Relaxed structures: Zn2V2O7

The amount of Co in Zn2V2O7 was varied, by putting it in place of one V atom in cells of 33 and 22 atoms. In each cell the atoms and the lattice relaxed.

Co substituting for V in Zn2V2O7 (C2/m), 16.7% Co, spin-polarized, relaxed in r2SCAN (VASP):
33
Lattice="-5.2731 0 -4.7831 -4.628 4.2057 4.8544 4.628 4.2057 -4.8544" pbc="T T T"
Co 0.35 4.206 -7.666
O -1.369 4.206 -7.098
V -3.011 4.206 -6.705
O 1.17 4.206 -6.128
O -3.28 2.79 -5.76
O -3.28 5.622 -5.76
Zn -2.074 1.537 -4.722
Zn -2.074 6.874 -4.722
O -0.733 2.765 -3.941
O -0.733 5.646 -3.941
O -4.049 1.342 -3.833
O -4.049 7.069 -3.833
O -5.26 4.206 -3.545
O 1.441 4.206 -3.464
V -0.97 4.206 -3.036
O -2.688 4.206 -2.794
V -4.295 4.206 -2.026
O -0.324 4.206 -1.423
O -6.565 4.206 -1.214
O -4.272 2.802 -1.124
O -4.272 5.609 -1.124
O -1.241 1.428 -0.91
O -1.241 6.983 -0.91
Zn 0.063 2.66 -0.093
Zn 0.063 5.752 -0.093
Zn -3.29 1.563 0.036
Zn -3.29 6.848 0.036
O -2.246 2.795 1.155
O -2.246 5.616 1.155
O -6.272 4.206 1.453
V -2.244 4.206 2.057
O -3.869 4.206 2.792
V -5.584 4.206 3.037

Co substituting for V in Zn2V2O7 (C2/m), 16.7% Co, spin-polarized, relaxed in PBEsol (VASP):
33
Lattice="-5.2269 0 -4.7958 -4.5823 4.2068 4.8617 4.5823 4.2068 -4.8617" pbc="T T T"
Co 0.35 4.207 -7.687
O -1.359 4.207 -7.11
V -3.001 4.207 -6.72
O 1.192 4.207 -6.156
O -3.252 2.786 -5.774
O -3.252 5.627 -5.774
Zn -2.065 1.528 -4.72
Zn -2.065 6.886 -4.72
O -0.722 2.763 -3.972
O -0.722 5.651 -3.972
O -4.006 1.342 -3.85
O -4.006 7.072 -3.85
O -5.244 4.207 -3.569
O 1.419 4.207 -3.48
V -0.957 4.207 -3.064
O -2.666 4.207 -2.826
V -4.275 4.207 -2.038
O -0.309 4.207 -1.447
O -6.466 4.207 -1.21
O -4.202 2.803 -1.148
O -4.202 5.611 -1.148
O -1.242 1.438 -0.889
O -1.242 6.975 -0.889
Zn 0.066 2.666 -0.099
Zn 0.066 5.748 -0.099
Zn -3.261 1.561 0.033
Zn -3.261 6.853 0.033
O -2.262 2.799 1.18
O -2.262 5.615 1.18
O -6.2 4.207 1.465
V -2.224 4.207 2.077
O -3.837 4.207 2.844
V -5.552 4.207 3.067

Co substituting for V in Zn2V2O7 (C2/m), 25% Co, relaxed in r2SCAN (VASP):
22
Lattice="-6.216 0 -0.1615 2.0129 -4.325 4.9053 2.0129 4.325 4.9053" pbc="T T T"
O -3.067 0 1.316
Co -4.945 0 1.739
O -0.538 0 2.322
V -2.118 0 2.878
O -4.433 0 3.384
O -2.298 -1.429 3.825
O -2.298 1.429 3.825
O 0.81 -2.886 3.877
O 0.81 2.886 3.877
Zn -1.105 -2.687 4.833
Zn -1.105 2.687 4.833
Zn 2.004 -1.633 4.897
Zn 2.004 1.633 4.897
O -3.003 -2.874 5.778
O -3.003 2.874 5.778
O 0.1 -1.453 5.873
O 0.1 1.453 5.873
O 2.184 0 6.245
V 0.034 0 6.767
O -1.648 0 7.235
V 2.903 0 7.869
O 0.737 0 8.378

Co substituting for V in Zn2V2O7 (C2/m), 25% Co, relaxed in PBEsol (VASP):
22
Lattice="-6.1695 0 -0.174 2.0074 -4.3332 4.9182 2.0074 4.3332 4.9182" pbc="T T T"
O -3.041 0 1.303
Co -4.908 0 1.73
O -0.528 0 2.349
V -2.117 0 2.889
O -4.353 0 3.365
O -2.282 -1.435 3.837
O -2.282 1.435 3.837
O 0.807 -2.89 3.885
O 0.807 2.89 3.885
Zn -1.088 -2.694 4.842
Zn -1.088 2.694 4.842
Zn 1.997 -1.64 4.914
Zn 1.997 1.64 4.914
O -2.969 -2.882 5.78
O -2.969 2.882 5.78
O 0.116 -1.456 5.878
O 0.116 1.456 5.878
O 2.181 0 6.259
V 0.057 0 6.773
O -1.621 0 7.241
V 2.888 0 7.89
O 0.746 0 8.391
